Computed properties of WHf3S8 (P-6m2)

This crystal was built from WMo3S8 (P3m1) by replacing Mo by Hf.

Method
We optimised the atoms and lattice with plane-wave r2SCAN+D3(BJ) in our DFT code, keeping the symmetry. For comparison we relaxed it with the hybrid HSE06+D3(BJ) (our DFT code) and rVV10 (our DFT code).

Computing times, on virtual CPUs of a shared AMD EPYC server
Method | k-points | One run
r2SCAN+D3(BJ) (our DFT code) | 11×11×1 | 51 s on 1 CPU
r2SCAN+D3(BJ) (VASP) | 11×11×1 | not given
rVV10 (our DFT code) | 11×11×1 | 37 s on 1 CPU
r2SCAN (our DFT code) | 11×11×1 | 35 s on 1 CPU
HLE17 (VASP) | 11×11×1 | not given
HISS (our DFT code) | 6×6×1 | 91 s on 2 CPUs
HSE06+D3(BJ) (our DFT code) | 10×10×1 | 79 s on 4 CPUs
One run is the wall time to compute the 12-atom cell from scratch, at fixed geometry with those k-points, plus any analysis of its bands, orbitals and charges, which differs between methods.

The formation energy's elemental references include the S8 molecule. HSE06+D3(BJ) (our DFT code): In tests on layered crystals, this functional made a layer's own lattice about 1% too small, and put the layers about 3% too close. HSE06+D3(BJ) tends to make a metal's bands too wide and its moments too large, so a GGA is often nearer to measurement. The density of states is a broadened average over interpolated bands, and can be 20% or more from the value at the Fermi level itself.

Structure
The crystal is hexagonal (P-6m2). Its primitive cell in POSCAR format:
WHf3S8
1.0
2.9703 0 -1.7149
-2.9703 0 -1.7149
0 24.7715 0
S Hf W
8 3 1
Direct
0 0 0.1812
0 0 0.3085
0 0 0.6869
0 0 0.8142
0.3333 0.6667 0.0574
0.3333 0.6667 0.434
0.3333 0.6667 0.5613
0.3333 0.6667 0.9379
0 0 0.4977
0.3333 0.6667 0.245
0.3333 0.6667 0.7504
0 0 0.9977

Properties
Property | Method and value
Formation energy (eV/atom) | r2SCAN+D3(BJ) gives −1.420, HSE06+D3(BJ) gives −1.410, rVV10 gives −1.274
Volume per atom (Å³) | r2SCAN+D3(BJ) gives 21.03, HSE06+D3(BJ) gives 19.91, rVV10 gives 21.52
Bulk modulus (GPa) | HSE06+D3(BJ) gives 57, rVV10 gives 47
Density of states within 0.4 eV of E_F (states/eV per atom) | r2SCAN+D3(BJ) gives 0.23, HSE06+D3(BJ) gives 0.14, rVV10 gives 0.25
Shear modulus (GPa) | HSE06+D3(BJ) gives 30, rVV10 gives 21

It has no band gap in r2SCAN+D3(BJ), and the states at the Fermi level are mainly Hf d. It has none in HSE06+D3(BJ) either.

Stability
At 0 K, r2SCAN+D3(BJ) finds no imaginary vibration at the zone centre, though local-orbital LDA in the program SIESTA finds a vibration that is very soft or unstable.